Computed properties of Ru4HfTiSi4 (P4/mmm)

This crystal was modelled from Co4HfZrSi4 (P4/mmm; itself made from Co2HfSi2 by substitution) by replacing Co by Ru, then replacing Zr by Ti.

How was it computed?
The geometry is from r2SCAN (VASP, 450 eV cutoff) under symmetry constraints. Values from PBEsol (VASP) and the machine-learned potential PET-OMat-S follow a separate relaxation.

Computing times, on virtual CPUs of a shared Intel Xeon server
Method | k-points | One run
r2SCAN (VASP) | 8×8×4 | not given
r2SCAN (GPAW) | 8×8×4 | 2.8 min on 8 CPUs
PBEsol (VASP) | 8×8×4 | not given
PET-OMat-S | n/a | under 1 s on 1 CPU
One run is the wall time to compute the 10-atom cell from scratch, at fixed geometry with those k-points, plus any analysis of its bands, orbitals and charges, which differs between methods.

The density of states is a broadened average over interpolated bands, and can be 20% or more from the value at the Fermi level itself.

Where are the atoms?
The crystal is tetragonal (P4/mmm). Its primitive cell in POSCAR format:
Ru4HfTiSi4
1.0
2.8733 0 2.8733
2.8733 0 -2.8733
0 9.187 0
Si Ru Ti Hf
4 4 1 1
Direct
0 0 0.3749
0 0 0.6251
0.5 0.5 0.8735
0.5 0.5 0.1265
0 0.5 0.2515
0.5 0 0.2515
0.5 0 0.7485
0 0.5 0.7485
0.5 0.5 0.5
0 0 0

What does the calculation predict?
Property | Method and value
Formation energy (eV/atom) | r2SCAN gives −0.676, PBEsol gives −0.653, PET-OMat-S gives −0.612
Volume per atom (Å³) | r2SCAN gives 15.17, PBEsol gives 15.00, PET-OMat-S gives 15.38
Bulk modulus (GPa) | PET-OMat-S gives 188
Density of states at E_F (states/eV per atom) | r2SCAN gives 0.40, PBEsol gives 0.51

It has no band gap in r2SCAN, and the states at the Fermi level are mainly Ru d and Ti d.

What is known of its stability?
At 0 K, PET-OMat-S finds it unstable, with imaginary vibration in a supercell of 40 atoms (down to 49i cm⁻¹).